Monoclinic Ag2Al2Se3S from first principles

Ag2Al2Se3S was built from AgAlTe2 (I-42d) by replacing Te by Se, then replacing 25% of the Se by S in an ordered pattern.

Method
The geometry is from PBEsol (GPAW, 500 eV cutoff) under symmetry constraints. Values from the machine-learned potential MACE-MPA-0 follow a separate relaxation.

Computing times, on virtual CPUs of a shared server
Method | k-points | One run
PBEsol (GPAW) | 6×6×6 | 4.1 min on 2 CPUs
MACE-MPA-0 | n/a | under 1 s on 1 CPU
One run is the wall time to compute the 8-atom cell from scratch, at fixed geometry with those k-points, plus any analysis of its bands, orbitals and charges, which differs between methods.

The formation energy's elemental references include the S8 molecule.

Properties
Property | PBEsol | MACE-MPA-0
Band gap (eV) | 1.28 | n/a
Formation energy (eV/atom) | −0.613 | −0.660
Volume per atom (Å³) | 23.08 | 24.49
Bulk modulus (GPa) | n/a | 52
Harmonic-mean electron mass (m_e) | 0.148 | n/a
Harmonic-mean hole mass (m_e) | 0.42 | n/a

In PBEsol the gap is direct; the valence edge is mainly Ag d and Se p.

Stability
At 0 K, MACE-MPA-0 finds no imaginary vibration in a supercell of 64 atoms.

Structure
The crystal is monoclinic (C2). Its primitive cell in fractional coordinates:
a, b, c = 6.817, 6.809, 6.817 Å; α, β, γ = 129.75°, 128.81°, 74.59°
Al 0.4973 0.4972 0.9962
Al 0.249 0.7528 0.5
Ag 0.9899 0.029 0.0408
Ag 0.7618 0.221 0.4609
S 0.177 0.125 0.552
Se 0.8692 0.4069 0.01
Se 0.3531 0.8431 0.9623
Se 0.6027 0.625 0.4777

Al has 1 S at 2.28 and 3 Se at 2.40 Å; Ag has 1 S at 2.48 and 3 Se at 2.59 to 2.67 Å.